Relaxed structures: Ti3Cu2Al

A uniaxial stress strained Ti3Cu2Al along [010]. Positive strain is tensile. Indices refer to the conventional cell of the ordered crystal (Pmmn). The atoms and the rest of the lattice relaxed, so that the only stress is the imposed one.

Ti3Cu2Al (Pmmn), relaxed in r2SCAN (VASP):
{"group": "Pmmn", "origin": 2, "cell": {"a": 2.893, "b": 8.63, "c": 7.149}, "sites": [["Al", "2b", 0.25, 0.75, 0.0774], ["Cu", "4e", 0.25, 0.0703, 0.1137], ["Ti", "2b", 0.25, 0.75, 0.6484], ["Ti", "4e", 0.25, 0.0883, 0.6314]]}

Ti3Cu2Al (Pmmn), +0.8% uniaxial strain along [010], relaxed in r2SCAN (VASP):
{"group": "Pmmn", "origin": 2, "cell": {"a": 2.895, "b": 8.704, "c": 7.11}, "sites": [["Al", "2b", 0.25, 0.75, 0.0767], ["Cu", "4e", 0.25, 0.07, 0.1139], ["Ti", "2b", 0.25, 0.75, 0.6484], ["Ti", "4e", 0.25, 0.0884, 0.6312]]}

Ti3Cu2Al (Pmmn), +0.8% uniaxial strain along [010], relaxed in LDA (VASP):
{"group": "Pmmn", "origin": 2, "cell": {"a": 2.814, "b": 8.417, "c": 7.149}, "sites": [["Al", "2b", 0.25, 0.75, 0.0802], ["Cu", "4e", 0.25, 0.0697, 0.1161], ["Ti", "2b", 0.25, 0.75, 0.6484], ["Ti", "4e", 0.25, 0.0896, 0.6295]]}

Ti3Cu2Al (Pmmn), +1.6% uniaxial strain along [010], relaxed in r2SCAN (VASP):
{"group": "Pmmn", "origin": 2, "cell": {"a": 2.896, "b": 8.773, "c": 7.074}, "sites": [["Al", "2b", 0.25, 0.75, 0.0761], ["Cu", "4e", 0.25, 0.0698, 0.114], ["Ti", "2b", 0.25, 0.75, 0.6484], ["Ti", "4e", 0.25, 0.0885, 0.631]]}

Ti3Cu2Al (Pmmn), +1.6% uniaxial strain along [010], relaxed in LDA (VASP):
{"group": "Pmmn", "origin": 2, "cell": {"a": 2.815, "b": 8.484, "c": 7.107}, "sites": [["Al", "2b", 0.25, 0.75, 0.079], ["Cu", "4e", 0.25, 0.0689, 0.1164], ["Ti", "2b", 0.25, 0.75, 0.6489], ["Ti", "4e", 0.25, 0.0898, 0.6292]]}

Ti3Cu2Al (Pmmn), +2.4% uniaxial strain along [010], relaxed in r2SCAN (VASP):
{"group": "Pmmn", "origin": 2, "cell": {"a": 2.896, "b": 8.843, "c": 7.041}, "sites": [["Al", "2b", 0.25, 0.75, 0.0756], ["Cu", "4e", 0.25, 0.0696, 0.1142], ["Ti", "2b", 0.25, 0.75, 0.6483], ["Ti", "4e", 0.25, 0.0885, 0.6309]]}

Ti3Cu2Al (Pmmn), +2.4% uniaxial strain along [010], relaxed in LDA (VASP):
{"group": "Pmmn", "origin": 2, "cell": {"a": 2.816, "b": 8.551, "c": 7.066}, "sites": [["Al", "2b", 0.25, 0.75, 0.0782], ["Cu", "4e", 0.25, 0.0684, 0.1166], ["Ti", "2b", 0.25, 0.75, 0.6493], ["Ti", "4e", 0.25, 0.09, 0.6289]]}

Ti3Cu2Al (Pmmn), +2.4% uniaxial strain along [010], other dimensions held, relaxed in r2SCAN (VASP):
{"group": "Pmmn", "origin": 2, "cell": {"a": 2.894, "b": 8.843, "c": 7.144}, "sites": [["Al", "2b", 0.25, 0.75, 0.0757], ["Cu", "4e", 0.25, 0.0694, 0.1142], ["Ti", "2b", 0.25, 0.75, 0.6485], ["Ti", "4e", 0.25, 0.0886, 0.6307]]}

Ti3Cu2Al (Pmmn), +2.4% uniaxial strain along [010], other dimensions held, relaxed in LDA (VASP):
{"group": "Pmmn", "origin": 2, "cell": {"a": 2.813, "b": 8.551, "c": 7.192}, "sites": [["Al", "2b", 0.25, 0.75, 0.0786], ["Cu", "4e", 0.25, 0.0684, 0.1166], ["Ti", "2b", 0.25, 0.75, 0.6488], ["Ti", "4e", 0.25, 0.0899, 0.6288]]}
